Computed properties of K2Cd (P6/mmm)

K2Cd was modelled from K2Ag (P6/mmm) by replacing Ag by Cd.

We optimised the atoms and lattice with plane-wave r2SCAN in our DFT code, keeping the symmetry. For comparison we relaxed it with the hybrid HSE06 (our DFT code) and PBEsol (our DFT code).

Computing times, on virtual CPUs of a shared Intel Xeon server
Method | k-points | One run
r2SCAN (our DFT code) | 8×8×10 | 52 s on 1 CPU
r2SCAN (VASP) | 8×8×10 | not given
PBEsol (our DFT code) | 8×8×10 | 29 s on 1 CPU
SCAN+rVV10 (VASP) | 8×8×10 | not given
r2SCAN+SOC (our DFT code) | 8×8×10 | 89 s on 1 CPU
HSE06 (our DFT code) | 7×7×8 | 50 s on 4 CPUs
RPA@r2SCAN (VASP) | n/a | not given
One run is the wall time to compute the 3-atom cell from scratch, at fixed geometry with those k-points, plus any analysis of its bands, orbitals and charges, which differs between methods. The RPA's time for a cell covers about twenty starts of its program, on the primitive cell and several k-meshes, which count as one run.

A machine-learned potential finds that this structure, once disturbed, distorts and gains at least 77 meV per atom. HSE06 tends to make a metal's bands too wide and its moments too large, so a GGA is often nearer to measurement. The density of states is a broadened average over interpolated bands, and can be 20% or more from the value at the Fermi level itself.

data_K2Cd
_symmetry_space_group_name_H-M 'P6/mmm'
_symmetry_Int_Tables_number 191
_cell_length_a 6.276
_cell_length_b 6.276
_cell_length_c 3.746
_cell_angle_alpha 90
_cell_angle_beta 90
_cell_angle_gamma 120
loop_
_atom_site_label
_atom_site_fract_x
_atom_site_fract_y
_atom_site_fract_z
K1 0.3333 0.6667 0
Cd1 0 0 0.5

Formation energy (eV/atom): r2SCAN gives 0.114, HSE06 gives 0.114, PBEsol gives 0.141
Volume per atom (Å³): r2SCAN gives 42.59, HSE06 gives 45.53, PBEsol gives 41.32
Bulk modulus (GPa): HSE06 gives 6, PBEsol gives 8
Density of states at E_F (states/eV per atom): r2SCAN gives 0.81, HSE06 gives 0.71, PBEsol gives 0.77
Shear modulus (GPa): HSE06 gives 1, PBEsol gives 2
Debye temperature from elasticity (K): HSE06 gives 72, PBEsol gives 76

It has no band gap in r2SCAN. It has none in HSE06 either. Local-orbital LDA in the program CP2K disagrees on the volume per atom, giving 37.71 Å³.

At 0 K, PBEsol finds it unstable, with imaginary vibration at the zone centre (down to 40i cm⁻¹). In r2SCAN it is unstable against its elements. The RPA's numerical error is about 5 meV per atom in a crystal with a clear gap and 15 in one without, or at times three times that, so it doesn't resolve smaller differences. In RPA@r2SCAN (VASP), at the r2SCAN geometry, this crystal's formation energy from the elements is 0.130 eV/atom.